Relaxed structures: SnSi4C5

One point defect at a time was put into SnSi4C5: Si vacancy (site 3 of 4); C interstitial. The perfect cell has 30 atoms. Its lattice was held, and the atoms relaxed.

A neutral Si vacancy (site 3 of 4) in SnSi4C5 (P3m1), 30-atom cell, spin-polarized, relaxed in PBEsol (VASP):
{"group": "P31m", "cell": {"a": 5.5, "c": 13.058}, "sites": [["C", "1a", 0, 0, 0.2251], ["C", "1a", 0, 0, 0.8364], ["C", "2b", "1/3", "2/3", 0.2373], ["C", "2b", "1/3", "2/3", 0.848], ["C", "3c", 0, 0.3348, 0.6579], ["C", "3c", 0, 0.5968, 0.0486], ["C", "3c", 0, 0.6707, 0.4712], ["Si", "2b", "1/3", "2/3", 0.9905], ["Si", "3c", 0, 0.3333, 0.8039], ["Si", "3c", 0, 0.6584, 0.1871], ["Si", "3c", 0, 0.6691, 0.6126], ["Sn", "1a", 0, 0, 0.3947], ["Sn", "2b", "1/3", "2/3", 0.4017]]}

A neutral C interstitial in SnSi4C5 (P3m1), 30-atom cell, spin-polarized, relaxed in PBEsol (VASP):
31
Lattice="4.7633 2.7501 0 -4.7633 2.7501 0 0 0 13.0578" pbc="T T T"
C -1.633 2.821 0.442
C 1.504 2.754 0.442
C -0.029 0.017 0.564
Si 1.38 2.743 2.3
Si -1.685 2.933 2.3
Si -4.595 2.653 2.454
C -2.093 1.208 2.772
C 1.6 1.026 2.989
C -0.089 3.602 2.989
C -1.098 0.634 3.531
Sn -3.13 3.645 5.175
Sn 0.042 3.639 5.175
Sn -1.488 0.859 5.557
C -4.605 2.659 6.23
C 1.576 2.693 6.166
C -1.544 2.789 6.166
Si -4.692 2.709 8.04
Si 1.589 2.723 8.007
Si -1.563 2.763 8.007
C -3.122 1.803 8.626
C 0.009 1.815 8.606
C -1.567 4.585 8.606
Si -3.16 1.825 10.489
Si -0.013 1.833 10.481
Si 3.169 1.845 10.481
C -1.585 0.915 11.125
C 1.57 0.915 11.059
C -0.007 3.683 11.059
Si 1.532 0.94 12.921
Si -0.048 3.703 12.921
Si -1.628 0.94 13.013
